Relaxed structures: MgZn2Te3

One point defect at a time was put into MgZn2Te3: Zn vacancy (site 1 of 2); Zn vacancy (site 2 of 2); Te vacancy (site 1 of 4). The perfect cell has 24 atoms. Its lattice was held, and the atoms relaxed.

A neutral Zn vacancy (site 1 of 2) in MgZn2Te3 (P-4m2), 24-atom cell, spin-polarized, relaxed in PBEsol (VASP):
23
Lattice="-4.362 0 -4.362 -4.362 0 4.362 4.362 18.7132 0" pbc="T T T"
Te -2.188 0.092 -2.181
Zn -4.362 4.848 -2.181
Te -2.086 6.229 -2.181
Zn 0 10.763 -2.181
Te -2.176 12.292 -2.181
Mg 0 17.08 -2.181
Te 0 3.616 -0.142
Mg -6.543 1.855 0
Mg -2.181 1.855 0
Zn -6.543 7.704 0
Zn -2.181 7.704 0
Te -4.362 9.249 -0.012
Te 0 9.249 0.012
Zn -2.181 13.824 0
Zn 2.181 13.824 0
Te -4.362 15.33 -0.004
Te 0 15.33 0.004
Te -4.362 3.616 0.142
Te -2.174 0.092 2.181
Te -2.276 6.229 2.181
Zn 0 10.786 2.181
Te -2.186 12.292 2.181
Mg 0 17.094 2.181

A neutral Zn vacancy (site 2 of 2) in MgZn2Te3 (P-4m2), 24-atom cell, spin-polarized, relaxed in PBEsol (VASP):
23
Lattice="-4.362 0 -4.362 -4.362 0 4.362 4.362 18.7132 0" pbc="T T T"
Te -2.181 6.558 -2.295
Te -6.543 0.029 -2.172
Zn -4.362 5.054 -2.181
Zn 0 10.683 -2.181
Te -2.181 12.226 -2.169
Mg 0 17.014 -2.181
Mg -6.543 1.784 0
Mg -2.181 1.751 0
Te -4.346 3.512 0
Te -0.016 3.512 0
Zn -2.181 7.862 0
Te -4.47 9.195 0
Te 0.108 9.195 0
Zn 2.181 13.737 0
Zn -2.181 13.763 0
Te -4.368 15.27 0
Te 0.006 15.27 0
Te -6.543 0.029 2.172
Zn -4.362 5.054 2.181
Zn 0 10.683 2.181
Te -2.181 12.226 2.169
Mg 0 17.014 2.181
Te -2.181 6.558 2.295

A neutral Te vacancy (site 1 of 4) in MgZn2Te3 (P-4m2), 24-atom cell, relaxed in PBEsol (VASP):
23
Lattice="-4.362 0 -4.362 -4.362 0 4.362 4.362 18.7132 0" pbc="T T T"
Te -2.179 12.333 -2.196
Mg -0.008 17.166 -2.247
Zn -0.008 10.772 -2.126
Te -2.014 6.134 -2.048
Zn -4.37 5.257 -1.536
Mg -6.886 1.997 -0.395
Mg -1.855 1.997 -0.395
Te -0.008 15.379 -0.087
Te -4.37 15.46 -0.119
Te -4.37 9.25 0.046
Zn -2.216 13.883 -0.033
Zn 2.2 13.883 -0.033
Te -4.37 3.264 0.073
Zn -6.551 7.704 0.11
Zn -2.189 7.704 0.11
Te -0.008 9.242 0.091
Te -6.593 0.232 1.832
Te -2.147 0.232 1.832
Mg -0.008 17.228 1.994
Zn -0.008 10.819 2.226
Te -2.2 12.333 2.166
Te -2.365 6.134 2.314
Zn -4.37 4.027 2.753
